Relaxed structures: HfTiGe2

In HfTiGe2, every Hf atom was replaced by V or Zr. Each began in the structure of HfTiGe2, and the atoms and the lattice relaxed within its symmetry.

ZrTiGe2 (Pmmn), unstable to distortion according to a learned potential, relaxed in PBE (GPAW):
{"group": "Pmmn", "origin": 2, "cell": {"a": 3.829, "b": 7.536, "c": 4.948}, "sites": [["Ge", "4e", 0.25, 0.0094, 0.7227], ["Ti", "2b", 0.25, 0.75, 0.3084], ["Zr", "2a", 0.25, 0.25, 0.1944]]}

VTiGe2 (Pmmn), held on the lattice of HfTiGe2, spin-polarized, relaxed in PBE (GPAW):
{"group": "Pmmn", "origin": 2, "cell": {"a": 3.819, "b": 7.553, "c": 4.899}, "sites": [["Ge", "4e", 0.25, 0.5027, 0.7498], ["Ti", "2b", 0.25, 0.75, 0.2497], ["V", "2a", 0.25, 0.25, 0.25]]}
